Relaxed structures: NiAl

In NiAl, every Ni atom was replaced by Co, Cu or Au. Each began in the structure of NiAl, and the atoms and the lattice relaxed within its symmetry.

NiAl (P6/mmm), relaxed in r2SCAN (our DFT code):
{"group": "P6/mmm", "cell": {"a": 4.893, "c": 3.978}, "sites": [["Al", "1a", 0, 0, 0], ["Al", "2d", "1/3", "2/3", 0.5], ["Ni", "3f", 0, 0.5, 0]]}

NiAl (P6/mmm), relaxed in PBEsol (our DFT code):
{"group": "P6/mmm", "cell": {"a": 4.888, "c": 3.97}, "sites": [["Al", "1a", 0, 0, 0], ["Al", "2d", "1/3", "2/3", 0.5], ["Ni", "3f", 0, 0.5, 0]]}

NiAl (P6/mmm), relaxed in optB86b-vdW (VASP):
{"group": "P6/mmm", "cell": {"a": 4.921, "c": 3.984}, "sites": [["Al", "1a", 0, 0, 0], ["Al", "2d", "1/3", "2/3", 0.5], ["Ni", "3f", 0, 0.5, 0]]}

NiAl (P6/mmm), relaxed in r2SCAN-L (VASP):
{"group": "P6/mmm", "cell": {"a": 4.909, "c": 3.978}, "sites": [["Al", "1a", 0, 0, 0], ["Al", "2d", "1/3", "2/3", 0.5], ["Ni", "3f", 0, 0.5, 0]]}

NiAl (P6/mmm), relaxed in SCAN (VASP):
{"group": "P6/mmm", "cell": {"a": 4.863, "c": 3.944}, "sites": [["Al", "1a", 0, 0, 0], ["Al", "2d", "1/3", "2/3", 0.5], ["Ni", "3f", 0, 0.5, 0]]}

NiAl (P6/mmm), relaxed in HSE06 (our DFT code):
{"group": "P6/mmm", "cell": {"a": 4.901, "c": 3.954}, "sites": [["Al", "1a", 0, 0, 0], ["Al", "2d", "1/3", "2/3", 0.5], ["Ni", "3f", 0, 0.5, 0]]}

CoAl (P6/mmm), spin-polarized, relaxed in r2SCAN (our DFT code):
{"group": "P6/mmm", "cell": {"a": 4.88, "c": 4.129}, "sites": [["Al", "1a", 0, 0, 0], ["Al", "2d", "1/3", "2/3", 0.5], ["Co", "3f", 0, 0.5, 0]]}

CoAl (P6/mmm), spin-polarized, relaxed in PBEsol (our DFT code):
{"group": "P6/mmm", "cell": {"a": 4.897, "c": 3.935}, "sites": [["Al", "1a", 0, 0, 0], ["Al", "2d", "1/3", "2/3", 0.5], ["Co", "3f", 0, 0.5, 0]]}

CoAl (P6/mmm), spin-polarized, relaxed in optB86b-vdW (VASP):
{"group": "P6/mmm", "cell": {"a": 4.929, "c": 3.94}, "sites": [["Al", "1a", 0, 0, 0], ["Al", "2d", "1/3", "2/3", 0.5], ["Co", "3f", 0, 0.5, 0]]}

CoAl (P6/mmm), spin-polarized, relaxed in SCAN (VASP):
{"group": "P6/mmm", "cell": {"a": 4.849, "c": 4.097}, "sites": [["Al", "1a", 0, 0, 0], ["Al", "2d", "1/3", "2/3", 0.5], ["Co", "3f", 0, 0.5, 0]]}

CoAl (P6/mmm), spin-polarized, relaxed in HSE06 (our DFT code):
{"group": "P6/mmm", "cell": {"a": 4.94, "c": 4.198}, "sites": [["Al", "1a", 0, 0, 0], ["Al", "2d", "1/3", "2/3", 0.5], ["Co", "3f", 0, 0.5, 0]]}

CuAl (P6/mmm), relaxed in r2SCAN-L (VASP):
{"group": "P6/mmm", "cell": {"a": 4.999, "c": 4.164}, "sites": [["Al", "1a", 0, 0, 0], ["Al", "2d", "1/3", "2/3", 0.5], ["Cu", "3f", 0, 0.5, 0]]}

CuAl (P6/mmm), relaxed in SCAN (VASP):
{"group": "P6/mmm", "cell": {"a": 4.946, "c": 4.108}, "sites": [["Al", "1a", 0, 0, 0], ["Al", "2d", "1/3", "2/3", 0.5], ["Cu", "3f", 0, 0.5, 0]]}

AuAl (P6/mmm), unstable to distortion according to a learned potential, relaxed in r2SCAN (our DFT code):
{"group": "P6/mmm", "cell": {"a": 5.566, "c": 4.306}, "sites": [["Al", "1a", 0, 0, 0], ["Al", "2d", "1/3", "2/3", 0.5], ["Au", "3f", 0, 0.5, 0]]}

AuAl (P6/mmm), unstable to distortion according to a learned potential, relaxed in PBEsol (our DFT code):
{"group": "P6/mmm", "cell": {"a": 5.546, "c": 4.294}, "sites": [["Al", "1a", 0, 0, 0], ["Al", "2d", "1/3", "2/3", 0.5], ["Au", "3f", 0, 0.5, 0]]}

AuAl (P6/mmm), unstable to distortion according to a learned potential, relaxed in optB86b-vdW (VASP):
{"group": "P6/mmm", "cell": {"a": 5.61, "c": 4.29}, "sites": [["Al", "1a", 0, 0, 0], ["Al", "2d", "1/3", "2/3", 0.5], ["Au", "3f", 0, 0.5, 0]]}

AuAl (P6/mmm), unstable to distortion according to a learned potential, relaxed in r2SCAN-L (VASP):
{"group": "P6/mmm", "cell": {"a": 5.626, "c": 4.295}, "sites": [["Al", "1a", 0, 0, 0], ["Al", "2d", "1/3", "2/3", 0.5], ["Au", "3f", 0, 0.5, 0]]}

AuAl (P6/mmm), unstable to distortion according to a learned potential, relaxed in SCAN (VASP):
{"group": "P6/mmm", "cell": {"a": 5.516, "c": 4.225}, "sites": [["Al", "1a", 0, 0, 0], ["Al", "2d", "1/3", "2/3", 0.5], ["Au", "3f", 0, 0.5, 0]]}

AuAl (P6/mmm), unstable to distortion according to a learned potential, relaxed in HSE06 (our DFT code):
{"group": "P6/mmm", "cell": {"a": 5.58, "c": 4.303}, "sites": [["Al", "1a", 0, 0, 0], ["Al", "2d", "1/3", "2/3", 0.5], ["Au", "3f", 0, 0.5, 0]]}

CuAl (P6/mmm), held on the lattice of NiAl, relaxed in r2SCAN (our DFT code):
{"group": "P6/mmm", "cell": {"a": 4.893, "c": 3.978}, "sites": [["Al", "1a", 0, 0, 0], ["Al", "2d", "1/3", "2/3", 0.5], ["Cu", "3f", 0, 0.5, 0]]}

CuAl (P6/mmm), held on the lattice of NiAl, relaxed in PBEsol (our DFT code):
{"group": "P6/mmm", "cell": {"a": 4.888, "c": 3.97}, "sites": [["Al", "1a", 0, 0, 0], ["Al", "2d", "1/3", "2/3", 0.5], ["Cu", "3f", 0, 0.5, 0]]}

CuAl (P6/mmm), held on the lattice of NiAl, relaxed in optB86b-vdW (VASP):
{"group": "P6/mmm", "cell": {"a": 4.921, "c": 3.985}, "sites": [["Al", "1a", 0, 0, 0], ["Al", "2d", "1/3", "2/3", 0.5], ["Cu", "3f", 0, 0.5, 0]]}

CuAl (P6/mmm), held on the lattice of NiAl, relaxed in r2SCAN-L (VASP):
{"group": "P6/mmm", "cell": {"a": 4.909, "c": 3.98}, "sites": [["Al", "1a", 0, 0, 0], ["Al", "2d", "1/3", "2/3", 0.5], ["Cu", "3f", 0, 0.5, 0]]}

CuAl (P6/mmm), held on the lattice of NiAl, relaxed in SCAN (VASP):
{"group": "P6/mmm", "cell": {"a": 4.863, "c": 3.944}, "sites": [["Al", "1a", 0, 0, 0], ["Al", "2d", "1/3", "2/3", 0.5], ["Cu", "3f", 0, 0.5, 0]]}

CuAl (P6/mmm), held on the lattice of NiAl, relaxed in HSE06 (our DFT code):
{"group": "P6/mmm", "cell": {"a": 4.901, "c": 3.954}, "sites": [["Al", "1a", 0, 0, 0], ["Al", "2d", "1/3", "2/3", 0.5], ["Cu", "3f", 0, 0.5, 0]]}
